Relaxed structures: Sn2PtSSe5

Biaxial strain was applied to a sheet of Sn2PtSSe5 in its plane. Positive strain is tensile. Only the atoms relaxed in the strained cells.

A sheet of Sn2PtSSe5, +1.5% biaxial strain in its plane, relaxed in PBEsol (VASP):
9
Lattice="9.9844 -0.0028 0 -0.721 3.7282 0 0 0 16.2542" pbc="T T F"
Se 0.716 2.072 6.537
Se 4.418 0.854 6.597
Se 6.974 3.283 6.763
Pt 6.39 1.236 8.091
Sn 2.883 2.491 8.098
Sn 0.003 0.001 8.159
S 5.135 2.927 9.304
Se 8.364 1.618 9.599
Se 2.171 0.42 9.722

A sheet of Sn2PtSSe5, +3% biaxial strain in its plane, relaxed in PBEsol (VASP):
9
Lattice="10.1319 -0.0028 0 -0.7317 3.7833 0 0 0 16.2542" pbc="T T F"
Se 4.489 0.868 6.623
Se 0.731 2.104 6.557
Se 7.064 3.329 6.783
Pt 6.484 1.254 8.092
Sn 2.932 2.529 8.102
Sn 10.131 -0.003 8.153
S 5.219 2.972 9.288
Se 8.484 1.641 9.573
Se 2.199 0.425 9.701

A sheet of Sn2PtSSe5, +4.5% biaxial strain in its plane, relaxed in PBEsol (VASP):
9
Lattice="10.2795 -0.0029 0 -0.7424 3.8384 0 0 0 16.2542" pbc="T T F"
Se 4.56 0.882 6.649
Se 0.745 2.135 6.579
Se 7.154 3.375 6.802
Pt 6.579 1.272 8.092
Sn 2.981 2.568 8.105
Sn 9.531 3.834 8.148
S 5.304 3.017 9.272
Se 8.603 1.664 9.546
Se 2.229 0.431 9.679
